Relaxed structures: SrPb2Te3

Films of SrPb2Te3 were cut with (10-10) or (11-20) faces. Each has the bulk's composition, and bare surfaces. Indices refer to the conventional cell of the ordered crystal (P-3m1). On the cubic axes of the simpler crystal in which Sr and Pb aren't told apart, (10-10) is of the type {211} and (11-20) is of the type {110}. The in-plane lattice was held at the bulk's, and all atoms relaxed.

SrPb2Te3 (P-3m1), relaxed in SOGGA (VASP):
{"group": "P-3m1", "cell": {"a": 4.576, "c": 11.265}, "sites": [["Pb", "2d", "1/3", "2/3", 0.6627], ["Sr", "1a", 0, 0, 0], ["Te", "1b", 0, 0, 0.5], ["Te", "2d", "1/3", "2/3", 0.1731]]}

The (10-10) surface of SrPb2Te3 (P-3m1), 11.9 Å film, relaxed in HSE06 (our DFT code):
18
Lattice="4.6547 0 0 0 11.4328 0 0 0 23.6192" pbc="T T F"
Te 0 1.805 6.389
Pb 0 7.386 6.812
Sr 2.327 0.107 7.724
Te 2.327 5.74 7.805
Pb 0 3.424 8.827
Te 0 9.41 9.061
Te 2.327 1.907 10.443
Pb 2.327 7.431 10.534
Sr 0 0 11.81
Te 0 5.716 11.81
Pb 2.327 4.002 13.086
Te 2.327 9.526 13.176
Te 0 2.022 14.558
Pb 0 8.009 14.792
Te 2.327 5.692 15.814
Sr 2.327 11.326 15.895
Pb 0 4.046 16.808
Te 0 9.628 17.231

The (10-10) surface of SrPb2Te3 (P-3m1), 11.9 Å film, relaxed in PBEsol (VASP):
18
Lattice="4.5991 0 0 0 11.3094 0 0 0 23.6192" pbc="T T F"
Te 0 1.847 6.467
Pb 0 7.299 6.873
Sr 2.3 0.139 7.78
Te 2.3 5.618 7.836
Pb 0 3.443 8.933
Te 0 9.32 9.116
Te 2.3 1.907 10.494
Pb 2.3 7.363 10.523
Sr 0 0 11.81
Te 0 5.655 11.81
Pb 2.3 3.947 13.096
Te 2.3 9.403 13.125
Te 0 1.989 14.503
Pb 0 7.867 14.687
Te 2.3 5.691 15.783
Sr 2.3 11.171 15.84
Pb 0 4.01 16.746
Te 0 9.463 17.152

The (10-10) surface of SrPb2Te3 (P-3m1), 11.9 Å film, relaxed in r2SCAN (our DFT code):
18
Lattice="4.6667 0 0 0 11.4528 0 0 0 23.6192" pbc="T T F"
Te 0 1.818 6.374
Pb 0 7.409 6.802
Sr 2.333 0.111 7.712
Te 2.333 5.749 7.789
Pb 0 3.434 8.822
Te 0 9.437 9.061
Te 2.333 1.907 10.443
Pb 2.333 7.443 10.53
Sr 0 0 11.81
Te 0 5.726 11.81
Pb 2.333 4.01 13.089
Te 2.333 9.546 13.176
Te 0 2.016 14.559
Pb 0 8.019 14.797
Te 2.333 5.704 15.831
Sr 2.333 11.341 15.907
Pb 0 4.043 16.817
Te 0 9.635 17.245

The (10-10) surface of SrPb2Te3 (P-3m1), 11.9 Å film, relaxed in SOGGA (VASP):
18
Lattice="4.5757 0 0 0 11.2646 0 0 0 23.6192" pbc="T T F"
Te 0 1.866 6.502
Pb 0 7.261 6.902
Sr 2.288 0.146 7.801
Te 2.288 5.576 7.857
Pb 0 3.446 8.975
Te 0 9.279 9.136
Te 2.288 1.909 10.513
Pb 2.288 7.332 10.521
Sr 0 0 11.81
Te 0 5.632 11.81
Pb 2.288 3.932 13.099
Te 2.288 9.355 13.107
Te 0 1.986 14.483
Pb 0 7.819 14.645
Te 2.288 5.689 15.763
Sr 2.288 11.118 15.818
Pb 0 4.003 16.717
Te 0 9.398 17.117

The (11-20) surface of SrPb2Te3 (P-3m1), 11.5 Å film, relaxed in HSE06 (our DFT code):
30
Lattice="11.4328 0 0 0 8.0621 0 0 0 22.1965" pbc="T T F"
Te 9.475 1.394 6.416
Te 1.958 6.668 6.416
Sr 0 4.031 6.539
Te 5.716 4.031 6.457
Pb 3.854 1.302 6.687
Pb 7.579 6.76 6.687
Pb 7.597 2.704 8.571
Pb 3.836 5.358 8.571
Sr 0 0 8.699
Te 5.716 0 8.744
Te 2.002 2.667 8.725
Te 9.431 5.395 8.725
Te 9.505 1.318 11.098
Pb 3.854 1.426 11.098
Sr 0 4.031 11.098
Te 5.716 4.031 11.098
Pb 7.578 6.636 11.098
Te 1.928 6.744 11.098
Sr 0 0 13.498
Te 5.716 0 13.452
Te 2.002 2.667 13.472
Te 9.431 5.395 13.472
Pb 7.597 2.704 13.625
Pb 3.836 5.358 13.625
Pb 3.854 1.302 15.509
Pb 7.579 6.76 15.509
Sr 0 4.031 15.657
Te 5.716 4.031 15.74
Te 9.475 1.394 15.78
Te 1.958 6.668 15.78

The (11-20) surface of SrPb2Te3 (P-3m1), 11.5 Å film, relaxed in PBEsol (VASP):
30
Lattice="11.3094 0 0 0 7.9658 0 0 0 22.1965" pbc="T T F"
Te 9.362 1.361 6.47
Te 5.655 3.983 6.512
Te 1.948 6.604 6.47
Sr 0 3.983 6.564
Pb 3.816 1.298 6.743
Pb 7.493 6.668 6.743
Pb 7.514 2.667 8.636
Pb 3.795 5.299 8.636
Sr 0 0 8.722
Te 5.655 0 8.82
Te 1.959 2.655 8.759
Te 9.35 5.311 8.759
Te 9.379 1.303 11.098
Pb 3.798 1.392 11.098
Sr 0 3.983 11.098
Te 5.655 3.983 11.098
Pb 7.511 6.574 11.098
Te 1.931 6.663 11.098
Te 5.655 0 13.376
Te 1.959 2.655 13.438
Te 9.35 5.311 13.438
Sr 0 0 13.474
Pb 7.514 2.667 13.561
Pb 3.795 5.299 13.561
Pb 3.816 1.298 15.454
Pb 7.493 6.668 15.454
Sr 0 3.983 15.632
Te 9.362 1.361 15.726
Te 5.655 3.983 15.685
Te 1.948 6.604 15.726

The (11-20) surface of SrPb2Te3 (P-3m1), 11.5 Å film, relaxed in r2SCAN (our DFT code):
30
Lattice="11.4528 0 0 0 8.083 0 0 0 22.1965" pbc="T T F"
Te 9.495 1.397 6.405
Te 5.726 4.041 6.444
Te 1.958 6.686 6.405
Sr 0 4.041 6.522
Pb 3.856 1.301 6.678
Pb 7.597 6.782 6.678
Pb 7.607 2.713 8.565
Pb 3.846 5.37 8.565
Sr 0 0 8.694
Te 5.726 0 8.743
Te 1.998 2.675 8.72
Te 9.455 5.408 8.72
Te 9.525 1.323 11.098
Pb 3.858 1.426 11.098
Sr 0 4.041 11.098
Te 5.726 4.041 11.098
Pb 7.595 6.657 11.098
Te 1.928 6.76 11.098
Sr 0 0 13.502
Te 5.726 0 13.453
Te 1.998 2.675 13.476
Te 9.455 5.408 13.476
Pb 7.607 2.713 13.632
Pb 3.846 5.37 13.632
Pb 3.856 1.301 15.519
Pb 7.597 6.782 15.519
Sr 0 4.041 15.675
Te 9.495 1.397 15.791
Te 5.726 4.041 15.753
Te 1.958 6.686 15.791

The (11-20) surface of SrPb2Te3 (P-3m1), 11.5 Å film, relaxed in SOGGA (VASP):
30
Lattice="11.2646 0 0 0 7.9253 0 0 0 22.1965" pbc="T T F"
Te 9.315 1.353 6.494
Te 5.632 3.963 6.539
Te 1.949 6.572 6.494
Sr 0 3.963 6.578
Pb 3.809 1.294 6.766
Pb 7.455 6.631 6.766
Sr 0 0 8.732
Pb 7.482 2.652 8.66
Pb 3.783 5.274 8.66
Te 5.632 0 8.845
Te 1.955 2.645 8.772
Te 9.31 5.28 8.772
Te 9.332 1.296 11.098
Pb 3.78 1.385 11.098
Sr 0 3.963 11.098
Te 5.632 3.963 11.098
Pb 7.484 6.54 11.098
Te 1.933 6.629 11.098
Te 5.632 0 13.351
Te 1.955 2.645 13.425
Te 9.31 5.28 13.425
Sr 0 0 13.464
Pb 7.482 2.652 13.537
Pb 3.783 5.274 13.537
Pb 3.809 1.294 15.431
Pb 7.455 6.631 15.431
Sr 0 3.963 15.619
Te 9.315 1.353 15.703
Te 5.632 3.963 15.658
Te 1.949 6.572 15.703
